Orthorhombic CsNiInF6 from first principles

The starting structure is that of CsCuInF6 (Imma), with Cu replaced by Ni.

VASP relaxed the atoms and the lattice in PBE+U, with PBE PAW potentials (F, Ni_pv, In_d, Cs_sv), a 520 eV cutoff, Gaussian smearing of 0.05 eV, U = 6.2 eV on Ni d and 4×4×4 k-points along the computed cell's own vectors. r2SCAN was run once at that geometry, with no U, from the same starting spins. The spins are collinear and spin–orbit coupling is left out, so no moment has an orbital part. An atom's moment is the part within a sphere round it, so the atoms' moments needn't add up to the cell's. In a test, such moments on V to Ni lay typically 0.2 to 0.4 μB from measured ordered moments. In a test, a search of spin orders like the one below ended with antiparallel spins for three in four known antiferromagnets, and with parallel ones for seven in eight ferromagnets.

Computing times, on virtual CPUs of a shared Intel Xeon server
Method | k-points | Work | Runs | Total CPU time
PBE+U (VASP) | 4×4×4 | 1 cell of 18 atoms, relaxed | 5 | 4.2 h
r2SCAN (VASP) | 4×4×4 | 1 cell of 18 atoms, fixed geometry | 1 | 2 h
A total includes any relaxation, mostly from another method's geometry, and further runs for band edges, spin states, other properties or references, whose cells and meshes can differ.

The PBE+U formation energy is against the pure elements, each relaxed by the same method but with no U on Ni. It includes the fitted corrections of Wang et al. (2021) that the Materials Project uses: −0.462 eV for each F and −2.541 eV for each Ni. In a test on known compounds, such values lay typically 0.05 eV per atom from measured enthalpies, and over 0.18 in one case of ten. It doesn't show whether the crystal is stable against other compounds.

The crystal is orthorhombic (Imma). Its 18-atom cell in JSON:
{"lattice_angstrom": [[-3.7661, 3.921, 5.3854], [3.7661, -3.921, 5.3854], [3.7661, 3.921, -5.3854]], "species": ["F", "F", "F", "F", "F", "F", "F", "F", "F", "F", "F", "F", "Ni", "Ni", "In", "In", "Cs", "Cs"], "fractional": [[0.3319, 0.0819, 0.25], [0.943, 0.693, 0.25], [0.3163, 0.6728, 0.2319], [0.941, 0.0845, 0.2681], [0.3163, 0.0845, 0.6435], [0.941, 0.6728, 0.8565], [0.6681, 0.9181, 0.75], [0.057, 0.307, 0.75], [0.6837, 0.3272, 0.7681], [0.059, 0.9155, 0.7319], [0.6837, 0.9155, 0.3565], [0.059, 0.3272, 0.1435], [0.0, 0.0, 0.5], [0.0, 0.5, 0.0], [0.0, 0.0, 0.0], [0.5, 0.0, 0.5], [0.3467, 0.5967, 0.75], [0.6533, 0.4033, 0.25]]}

Spin moments in μB, in the same order of atoms:
PBE+U: 0.00 0.00 −0.02 0.02 0.02 −0.02 0.00 0.00 −0.02 0.02 0.02 −0.02 1.84 −1.84 0.00 0.00 0.00 0.00
r2SCAN: 0.00 0.00 −0.03 0.03 0.03 −0.03 0.00 0.00 −0.03 0.03 0.03 −0.03 1.76 −1.76 0.00 0.00 0.00 0.00

Property | Method and value
Net spin moment of the 18-atom cell | PBE+U gives 0.00 μB, r2SCAN gives 0.00 μB
Formation energy | PBE+U gives −2.775 eV/atom
Volume | PBE+U gives 17.67 Å³ per atom

In PBE+U the state given has antiparallel spins that cancel, and a gap at the computed k-points. Its spins started with sizes of 3 μB on Ni. The crystal was first relaxed from a start with parallel spins, and one other pattern of signs was then tried at that geometry. That lay 9 meV per atom of Ni below the first state, so it was relaxed in its turn and is the one given. The first had parallel spins, with a net moment of 4.00 μB for this cell. So small a difference leaves the true order open. The relaxation kept the symmetry of the atoms and their starting spins. Any distortions of under 0.02 Å were then averaged out.